Computed properties of Sc6Zn2CS (C2/m)

This crystal was built from Sc3ZnO (Cmcm) by replacing O by C, then replacing 50% of the C by S in an ordered pattern.

Method
Structure relaxed by r2SCAN in a DFT program. Relaxed separately: the hybrid HSE06 and PBEsol.

Computing times, on virtual CPUs of a shared Intel Xeon server
Method | k-points | One run
r2SCAN | 10×10×4 | 2.4 min on 2 CPUs
PBEsol | 10×10×4 | 2.9 min on 1 CPU
r2SCAN+rVV10 | 10×10×4 | 2.2 min on 2 CPUs
HSE06 | 10×10×4 | 1.9 min on 12 CPUs
One run is the wall time to compute the 10-atom cell from scratch, at fixed geometry with those k-points, plus any analysis of its bands, orbitals and charges, which differs between methods.

The formation energy's elemental references include diamond-cubic C and the S8 molecule. HSE06 tends to make a metal's bands too wide and its moments too large, so a GGA is often nearer to measurement. The density of states is a broadened average over interpolated bands, and can be 20% or more from the value at the Fermi level itself.

Structure
The crystal is monoclinic (C2/m). Its primitive cell in extended XYZ format, in Å:
10
Lattice="1.7451 -5.9046 0.0238 1.7451 5.9046 -0.0238 0 -0.0375 9.2414" pbc="T T T"
S 0 0 0
C 0 -0.019 4.621
Sc 1.745 -5.27 2.503
Sc 1.745 5.233 6.739
Sc 1.745 -1.69 0.584
Sc 1.745 1.653 8.657
Sc 1.745 1.45 5.092
Sc 1.745 -1.488 4.15
Zn 1.745 2.886 2.326
Zn 1.745 -2.924 6.916

Properties
Property | Method and value
Formation energy (eV/atom) | r2SCAN gives −0.774, HSE06 gives −0.742, PBEsol gives −0.695
Volume per atom (Å³) | r2SCAN gives 19.04, HSE06 gives 19.21, PBEsol gives 18.44
Bulk modulus (GPa) | r2SCAN gives 82, HSE06 gives 79, PBEsol gives 83
Density of states within 0.4 eV of E_F (states/eV per atom) | r2SCAN gives 0.80, HSE06 gives 0.60, PBEsol gives 0.89
Shear modulus (GPa) | r2SCAN gives 47, HSE06 gives 48, PBEsol gives 44

It has no band gap in r2SCAN, and the states at the Fermi level are mainly Sc d. It has none in HSE06 either.

Stability
At 0 K, PBEsol finds no imaginary vibration at the zone centre. Its r2SCAN energy of mixing from Sc3ZnC and Sc3ZnS in the Cmcm structure is −4 meV/atom.